Relaxed structures: Au

Hydrostatic pressure was applied to Au. The atoms and the lattice relaxed at each pressure.

Au (Fm-3m), relaxed in RPBE (SIESTA):
{"group": "Fm-3m", "cell": {"a": 4.22}, "sites": [["Au", "4a", 0, 0, 0]]}

Au (Fm-3m), at 2.5 GPa, relaxed in PBEsol (VASP):
{"group": "Fm-3m", "cell": {"a": 4.063}, "sites": [["Au", "4a", 0, 0, 0]]}

Au (Fm-3m), at 2.5 GPa, relaxed in LDA (Quantum ESPRESSO):
{"group": "Fm-3m", "cell": {"a": 4.029}, "sites": [["Au", "4a", 0, 0, 0]]}

Au (Fm-3m), at 2.5 GPa, relaxed in r2SCAN (VASP):
{"group": "Fm-3m", "cell": {"a": 4.106}, "sites": [["Au", "4a", 0, 0, 0]]}

Au (Fm-3m), at 2.5 GPa, relaxed in RPBE (SIESTA):
{"group": "Fm-3m", "cell": {"a": 4.19}, "sites": [["Au", "4a", 0, 0, 0]]}

Au (Fm-3m), at 5 GPa, relaxed in PBEsol (VASP):
{"group": "Fm-3m", "cell": {"a": 4.046}, "sites": [["Au", "4a", 0, 0, 0]]}

Au (Fm-3m), at 5 GPa, relaxed in LDA (Quantum ESPRESSO):
{"group": "Fm-3m", "cell": {"a": 4.013}, "sites": [["Au", "4a", 0, 0, 0]]}

Au (Fm-3m), at 5 GPa, relaxed in r2SCAN (VASP):
{"group": "Fm-3m", "cell": {"a": 4.087}, "sites": [["Au", "4a", 0, 0, 0]]}

Au (Fm-3m), at 5 GPa, relaxed in RPBE (SIESTA):
{"group": "Fm-3m", "cell": {"a": 4.167}, "sites": [["Au", "4a", 0, 0, 0]]}

Au (Fm-3m), at 7.5 GPa, relaxed in PBEsol (VASP):
{"group": "Fm-3m", "cell": {"a": 4.03}, "sites": [["Au", "4a", 0, 0, 0]]}

Au (Fm-3m), at 7.5 GPa, relaxed in LDA (Quantum ESPRESSO):
{"group": "Fm-3m", "cell": {"a": 4.0}, "sites": [["Au", "4a", 0, 0, 0]]}

Au (Fm-3m), at 7.5 GPa, relaxed in r2SCAN (VASP):
{"group": "Fm-3m", "cell": {"a": 4.069}, "sites": [["Au", "4a", 0, 0, 0]]}

Au (Fm-3m), at 7.5 GPa, relaxed in RPBE (SIESTA):
{"group": "Fm-3m", "cell": {"a": 4.146}, "sites": [["Au", "4a", 0, 0, 0]]}
